Monoclinic Rb6H4IBr from first principles

This crystal was derived from Cs3H2Br (P-3m1) by replacing 50% of the Br by I in an ordered pattern, then replacing Cs by Rb.

r2SCAN: meta-GGA DFT, gave the structure
HSE06: hybrid DFT, relaxed for itself
PBEsol: plane-wave DFT, relaxed for itself

Computing times, on virtual CPUs of a shared AMD EPYC server
Method | k-points | One run
r2SCAN | 5×3×5 | 82 s on 1 CPU
PBEsol | 5×3×5 | 36 s on 1 CPU
r2SCAN+rVV10 | 5×3×5 | 40 s on 1 CPU
DD-r2SCANH | 3×2×3 | 65 s on 2 CPUs
HSE06 | 4×2×4 | 78 s on 2 CPUs
One run is the wall time to compute the 12-atom cell from scratch, at fixed geometry with those k-points, plus any analysis of its bands, orbitals and charges, which differs between methods. One run of DD-r2SCANH leaves out the run for its permittivity. Semilocal runs correct the energies, forces and stresses of HSE06 for a coarse k-mesh, and a single run's time leaves them out.

Spin-orbit coupling is left out of the properties listed below, though the crystal holds I. The formation energy's elemental references include the Br2 molecule and the I2 molecule. The HSE06 k-mesh is coarse, which can put its gap about 0.05 eV off.

The crystal is monoclinic (C2/m). Its primitive cell in extended XYZ format, in Å:
12
Lattice="-2.2736 3.9379 0 -6.8192 -3.9371 -0.0067 4.5547 0.0044 11.2035" pbc="T T T"
H 0.029 2.642 9.535
H -2.282 -1.317 9.567
H -4.529 -2.615 1.626
H -2.294 1.301 1.665
I 0.004 0.002 5.6
Br -4.542 0.003 5.597
Rb -0.033 -0.019 0.045
Rb 0.042 0.024 11.155
Rb -6.739 -1.266 3.249
Rb -2.351 -1.358 3.355
Rb 2.36 1.362 7.845
Rb -2.345 1.271 7.945

At 0 K, r2SCAN finds no imaginary vibration at the zone centre.

Property | r2SCAN | HSE06 | PBEsol
Band gap (eV) | 3.69 | 4.23 | 3.09
Formation energy (eV/atom) | −0.795 | −0.694 | −0.678
Volume per atom (Å³) | 33.42 | 33.88 | 32.06
Mean static permittivity | 7.1 | n/a | 7.9
Bulk modulus (GPa) | n/a | 11 | 11
Harmonic-mean electron mass (m_e) | 0.490 | 0.472 | 0.460

In r2SCAN the gap is nearly direct; the valence edge is mainly H s; the conduction edge is mainly Rb s and Rb d. The hybrid DD-r2SCANH in a DFT program disagrees on the band gap, giving 5.97 eV.